Relaxed structures: GaAl2BP4

In GaAl2BP4, every Ga atom was replaced by Sc, Y or In. Each began in the structure of GaAl2BP4, and the atoms and the lattice relaxed within its symmetry.

ScAl2BP4 (Imm2), unstable to distortion according to a learned potential, relaxed in PBEsol (VASP):
{"group": "Imm2", "cell": {"a": 3.744, "b": 11.615, "c": 6.87}, "sites": [["Al", "4d", 0, 0.3018, 0.0741], ["B", "2a", 0, 0, 0.5923], ["P", "2a", 0, 0, 0.3299], ["P", "2b", 0, 0.5, 0.2207], ["P", "4d", 0, 0.2872, 0.7222], ["Sc", "2b", 0, 0.5, 0.5978]]}

YAl2BP4 (Imm2), unstable to distortion according to a learned potential, relaxed in PBEsol (VASP):
{"group": "Imm2", "cell": {"a": 3.837, "b": 11.624, "c": 7.05}, "sites": [["Al", "4d", 0, 0.3003, 0.0841], ["B", "2a", 0, 0, 0.5825], ["P", "2a", 0, 0, 0.3267], ["P", "2b", 0, 0.5, 0.1963], ["P", "4d", 0, 0.2791, 0.7389], ["Y", "2b", 0, 0.5, 0.5819]]}

InAl2BP4 (Imm2), unstable to distortion according to a learned potential, relaxed in r2SCAN (VASP):
{"group": "Imm2", "cell": {"a": 3.891, "b": 12.471, "c": 6.506}, "sites": [["Al", "4d", 0, 0.2963, 0.0899], ["B", "2a", 0, 0, 0.5861], ["In", "2b", 0, 0.5, 0.5917], ["P", "2a", 0, 0, 0.3133], ["P", "2b", 0, 0.5, 0.2078], ["P", "4d", 0, 0.2779, 0.7273]]}

InAl2BP4 (Imm2), unstable to distortion according to a learned potential, relaxed in PBEsol (VASP):
{"group": "Imm2", "cell": {"a": 3.91, "b": 12.082, "c": 6.492}, "sites": [["Al", "4d", 0, 0.3008, 0.0835], ["B", "2a", 0, 0, 0.5981], ["In", "2b", 0, 0.5, 0.5956], ["P", "2a", 0, 0, 0.3219], ["P", "2b", 0, 0.5, 0.2115], ["P", "4d", 0, 0.2789, 0.7196]]}

ScAl2BP4 (Imm2), held on the lattice of GaAl2BP4, relaxed in r2SCAN (VASP):
{"group": "Imm2", "cell": {"a": 3.808, "b": 12.428, "c": 6.221}, "sites": [["Al", "4d", 0, 0.2987, 0.0917], ["B", "2a", 0, 0, 0.5986], ["P", "2a", 0, 0, 0.3176], ["P", "2b", 0, 0.5, 0.2084], ["P", "4d", 0, 0.2902, 0.7152], ["Sc", "2b", 0, 0.5, 0.5948]]}

ScAl2BP4 (Imm2), held on the lattice of GaAl2BP4, relaxed in PBEsol (VASP):
{"group": "Imm2", "cell": {"a": 3.8, "b": 12.188, "c": 6.217}, "sites": [["Al", "4d", 0, 0.3011, 0.9079], ["B", "2a", 0, 0, 0.3966], ["P", "2a", 0, 0, 0.6813], ["P", "2b", 0, 0.5, 0.7935], ["P", "4d", 0, 0.2925, 0.2855], ["Sc", "2b", 0, 0.5, 0.4084]]}
